Relaxed structures: PdZrMoSe6

One point defect at a time was put into PdZrMoSe6: Se vacancy (site 5 of 6); Pd interstitial. The perfect cell has 27 atoms. Its lattice was held, and the atoms relaxed.

PdZrMoSe6 (Cm), relaxed in r2SCAN+rVV10:
{"group": "Cm", "cell": {"a": 12.38, "b": 3.415, "c": 10.406, "beta": 115.33}, "sites": [["Mo", "2a", 0.1771, 0.5, 0.2855], ["Pd", "2a", 0.005, 0, 0.0046], ["Se", "2a", 0.0003, 0, 0.7636], ["Se", "2a", 0.0077, 0, 0.2399], ["Se", "2a", 0.1517, 0.5, 0.528], ["Se", "2a", 0.2214, 0, 0.1303], ["Se", "2a", 0.2845, 0.5, 0.8893], ["Se", "2a", 0.3334, 0, 0.4462], ["Zr", "2a", 0.3187, 0, 0.7126]]}

A neutral Se vacancy (site 5 of 6) in PdZrMoSe6 (Cm), 27-atom cell, relaxed in r2SCAN+rVV10:
26
Lattice="6.1893 -5.1218 0.0789 6.1893 5.1218 0.0789 -4.5712 0 9.3486" pbc="T T T"
Se 8.362 -1.868 1.177
Se 8.362 1.866 1.177
Se 5.073 -1.651 2.272
Se 5.072 1.65 2.271
Se 11.289 0 2.361
Zr 0.785 -1.748 2.774
Zr 7.16 -0.001 2.764
Zr 0.787 1.746 2.775
Se 2.206 -0.001 4.273
Se 2.138 -3.418 4.462
Se 2.139 3.417 4.462
Se 5.662 -3.384 5.285
Se 5.748 -0.002 5.255
Se 5.662 3.381 5.284
Mo 0.755 -0.002 6.657
Mo 6.937 -1.694 6.818
Mo 6.936 1.693 6.817
Se 2.625 -1.701 7.17
Se 2.625 1.699 7.169
Se 8.85 -0.001 7.308
Se -0.484 -1.677 8.169
Se 5.673 -0.001 8.237
Se -0.483 1.676 8.168
Pd 1.602 -1.802 9.393
Pd 1.602 1.803 9.392
Pd 7.773 0.004 9.503

A neutral Se vacancy (site 5 of 6) in PdZrMoSe6 (Cm), 27-atom cell, relaxed in rVV10:
26
Lattice="6.2388 -5.1837 0.0699 6.2388 5.1837 0.0699 -4.6234 0 9.509" pbc="T T T"
Pd -0.006 0.002 0.051
Se 8.451 -1.896 1.192
Se 8.451 1.895 1.191
Se 5.096 -1.668 2.302
Se 5.096 1.666 2.302
Se 11.338 -0.001 2.411
Zr 0.783 -1.763 2.802
Zr 7.22 -0.001 2.793
Zr 0.783 1.761 2.803
Se 2.238 -0.001 4.321
Se 2.168 -3.455 4.529
Se 2.168 3.454 4.529
Se 5.68 -3.426 5.342
Se 5.77 -0.001 5.324
Se 5.68 3.424 5.342
Mo 0.747 -0.001 6.761
Mo 6.983 -1.721 6.92
Mo 6.983 1.719 6.92
Se 2.653 -1.718 7.277
Se 2.652 1.716 7.277
Se 2.687 5.183 7.373
Se -0.531 -1.697 8.292
Se -0.531 1.695 8.292
Se 5.696 -0.001 8.366
Pd 1.598 -1.843 9.541
Pd 1.598 1.841 9.541

A neutral Pd interstitial in PdZrMoSe6 (Cm), 27-atom cell, relaxed in r2SCAN+rVV10:
28
Lattice="6.1893 -5.1218 0.0789 6.1893 5.1218 0.0789 -4.5712 0 9.3486" pbc="T T T"
Se 8.335 -1.707 1.08
Se 2.191 -0.013 1.077
Se 8.381 1.72 1.156
Se -1.072 0.011 2.218
Se 5.109 -1.707 2.315
Se 5.117 1.697 2.297
Zr 0.911 -1.707 2.704
Zr 7.152 -0.011 2.736
Zr 0.963 1.718 2.657
Se 2.222 3.415 4.417
Se 2.109 -3.435 4.501
Se 2.109 0.02 4.501
Pd 3.902 -1.707 4.77
Se -0.422 1.708 5.12
Se 5.767 -0.001 5.199
Se 5.658 3.415 5.274
Mo 0.709 -0.066 6.737
Mo 6.978 -1.707 6.791
Mo 6.898 1.773 6.816
Se 2.601 -1.707 7.214
Se 2.616 1.688 7.193
Se 8.805 0.02 7.272
Se -0.603 -1.707 8.176
Se 5.7 -0.009 8.25
Se -0.489 1.716 8.171
Pd 1.518 -1.707 9.38
Pd 1.6 1.71 9.399
Pd 7.79 -0.003 9.478

A neutral Pd interstitial in PdZrMoSe6 (Cm), 27-atom cell, relaxed in rVV10:
28
Lattice="6.2388 -5.1837 0.0699 6.2388 5.1837 0.0699 -4.6234 0 9.509" pbc="T T T"
Se 8.421 -1.728 1.086
Se 2.238 -0.012 1.112
Se 8.477 1.74 1.182
Se 5.139 -5.175 2.336
Se 5.132 -1.728 2.334
Se 5.139 1.719 2.336
Zr 0.915 -1.728 2.746
Zr 0.964 1.74 2.687
Zr 7.203 -0.012 2.757
Se 2.254 3.456 4.484
Se 2.108 -3.491 4.569
Se 2.108 0.035 4.569
Pd 3.917 -1.728 4.811
Se -0.429 1.723 5.2
Se 5.809 0.005 5.27
Se 5.662 3.456 5.34
Mo 7.032 -1.728 6.899
Mo 0.703 -0.091 6.855
Mo 6.942 1.819 6.925
Se 2.641 -1.728 7.323
Se 2.643 1.702 7.312
Se 8.882 0.026 7.382
Se -0.67 -1.728 8.305
Se -0.525 1.731 8.299
Se 5.713 -0.003 8.369
Pd 1.508 -1.728 9.519
Pd 7.841 -0.001 9.63
Pd 1.602 1.729 9.56
